Tetragonal NbWCo8 from first principles

NbWCo8 was derived from NbPd4 (I4/m) by making a 1 + 1 superlattice of Nb and W (001) planes, then replacing Pd by Co.

VASP relaxed the cell in r2SCAN, with PBE PAW potentials (Co, Nb_sv, W_sv), a 450 eV cutoff, Gaussian smearing of 0.1 eV. A copy was also relaxed with PBEsol (VASP) and the machine-learned potential MACE-MPA-0.

Computing times, on virtual CPUs of a shared Intel Xeon server
Method | k-points | One run
r2SCAN (VASP) | 9×5×5 | not given
PBEsol (VASP) | 9×5×5 | not given
MACE-MPA-0 | n/a | under 1 s on 1 CPU
PBEsol+DMFT (w2dynamics) | 10×6×6 | 21 min on 8 CPUs
One run is the wall time to compute the 10-atom cell from scratch, at fixed geometry with those k-points, plus any analysis of its bands, orbitals and charges, which differs between methods. DMFT's k-points and times are for primitive cells, which can have fewer atoms, and one run covers its bands and all the iterations of its loop.

r2SCAN tends to overstate a metal's moments. Optical values are for the mean permittivity over polarisations, from direct transitions, broadened by 0.1 eV or more, and lack excitons, local fields and phonons. They have a k-mesh of their own (12×8×8), which can leave them a few per cent off. Free electrons have Gaussian fillings of 0.2 eV here, and an assumed damping of 0.1 eV. In tests on known metals, the reflectance of orange or red light was typically 5 points off, but up to 30 in coloured ones such as copper and gold. Bulk NbWCo8 was computed with parallel spins. At its relaxed geometry under PBEsol, one antiparallel start ends about 30 meV per magnetic atom higher, and no other order was tried. That test may not hold for r2SCAN, which finds much larger moments.

The crystal is tetragonal (P4/m). Its primitive cell in extended XYZ format, in Å:
10
Lattice="0 0 3.734 5.6411 0 0 0 5.6411 0" pbc="T T T"
W 0 0 0
Nb 2.821 2.821 1.867
Co 4.564 3.34 0
Co 1.715 0.452 1.867
Co 1.077 2.301 0
Co 3.926 5.189 1.867
Co 2.301 4.564 0
Co 5.189 1.715 1.867
Co 3.34 1.077 0
Co 0.452 3.926 1.867

Formation energy (eV/atom): r2SCAN gives 0.054, PBEsol gives −0.023, MACE-MPA-0 gives 0.003
Spin moment per atom (μB): r2SCAN gives 1.13, PBEsol gives 0.72
Volume per atom (Å³): r2SCAN gives 11.88, PBEsol gives 11.31, MACE-MPA-0 gives 11.84
Reflectance at 589 nm (%): r2SCAN gives 58.0, PBEsol gives 61.6

It has no band gap in r2SCAN, and the states at the Fermi level are mainly Co d. Dynamical mean-field theory (PBEsol+DMFT in w2dynamics; U = 7.3 eV and J = 0.88 eV on Co d; U = 3 eV and J = 0.48 eV on Nb d) describes the paramagnet at 600 K. Such results depend on U and J. The paramagnet is a Fermi liquid. It has a mass enhancement of 1.8 and no large unscreened d moment.

At 0 K, MACE-MPA-0 finds no imaginary vibration in a supercell of 80 atoms. In r2SCAN it is unstable against its elements.